Relaxed structures: CrPd6Sn

One point defect at a time was put into CrPd6Sn: Sn vacancy; Cr-on-Sn antisite. The perfect cell has 32 atoms. Its lattice was held, and the atoms relaxed.

CrPd6Sn (P4/mmm), spin-polarized, relaxed in r2SCAN:
{"group": "P4/mmm", "cell": {"a": 3.96, "c": 7.851}, "sites": [["Cr", "1a", 0, 0, 0], ["Pd", "1c", 0.5, 0.5, 0], ["Pd", "1d", 0.5, 0.5, 0.5], ["Pd", "4i", 0, 0.5, 0.2447], ["Sn", "1b", 0, 0, 0.5]]}

CrPd6Sn (P4/mmm), spin-polarized, relaxed in PBEsol:
{"group": "P4/mmm", "cell": {"a": 3.918, "c": 7.777}, "sites": [["Cr", "1a", 0, 0, 0], ["Pd", "1c", 0.5, 0.5, 0], ["Pd", "1d", 0.5, 0.5, 0.5], ["Pd", "4i", 0, 0.5, 0.2409], ["Sn", "1b", 0, 0, 0.5]]}

A neutral Sn vacancy in CrPd6Sn (P4/mmm), 32-atom cell, spin-polarized, relaxed in r2SCAN:
{"group": "I4/mmm", "cell": {"a": 7.919, "c": 15.702}, "sites": [["Cr", "4d", 0, 0.5, 0.25], ["Cr", "4e", 0, 0, 0.249], ["Pd", "8f", 0.25, 0.25, 0.25], ["Pd", "8h", 0.2473, 0.2473, 0], ["Pd", "16n", 0, 0.2479, 0.1275], ["Pd", "16n", 0, 0.2503, 0.3727], ["Sn", "2b", 0, 0, 0.5], ["Sn", "4c", 0, 0.5, 0]]}

A neutral Sn vacancy in CrPd6Sn (P4/mmm), 32-atom cell, spin-polarized, relaxed in PBEsol:
{"group": "I4/mmm", "cell": {"a": 7.835, "c": 15.554}, "sites": [["Cr", "4d", 0, 0.5, 0.25], ["Cr", "4e", 0, 0, 0.248], ["Pd", "8f", 0.25, 0.25, 0.25], ["Pd", "8h", 0.2463, 0.2463, 0], ["Pd", "16n", 0, 0.2474, 0.1293], ["Pd", "16n", 0, 0.2502, 0.3704], ["Sn", "2b", 0, 0, 0.5], ["Sn", "4c", 0, 0.5, 0]]}

A neutral Cr-on-Sn antisite in CrPd6Sn (P4/mmm), 32-atom cell, spin-polarized, relaxed in r2SCAN:
{"group": "I4/mmm", "cell": {"a": 7.919, "c": 15.702}, "sites": [["Cr", "2a", 0, 0, 0], ["Cr", "4d", 0, 0.5, 0.25], ["Cr", "4e", 0, 0, 0.2487], ["Pd", "8f", 0.25, 0.25, 0.25], ["Pd", "8h", 0.2483, 0.2483, 0], ["Pd", "16n", 0, 0.2478, 0.1268], ["Pd", "16n", 0, 0.2498, 0.3724], ["Sn", "2b", 0, 0, 0.5], ["Sn", "4c", 0, 0.5, 0]]}

A neutral Cr-on-Sn antisite in CrPd6Sn (P4/mmm), 32-atom cell, spin-polarized, relaxed in PBEsol:
{"group": "I4/mmm", "cell": {"a": 7.835, "c": 15.554}, "sites": [["Cr", "2a", 0, 0, 0], ["Cr", "4d", 0, 0.5, 0.25], ["Cr", "4e", 0, 0, 0.2488], ["Pd", "8f", 0.25, 0.25, 0.25], ["Pd", "8h", 0.2455, 0.2455, 0], ["Pd", "16n", 0, 0.2469, 0.1284], ["Pd", "16n", 0, 0.2502, 0.3709], ["Sn", "2b", 0, 0, 0.5], ["Sn", "4c", 0, 0.5, 0]]}
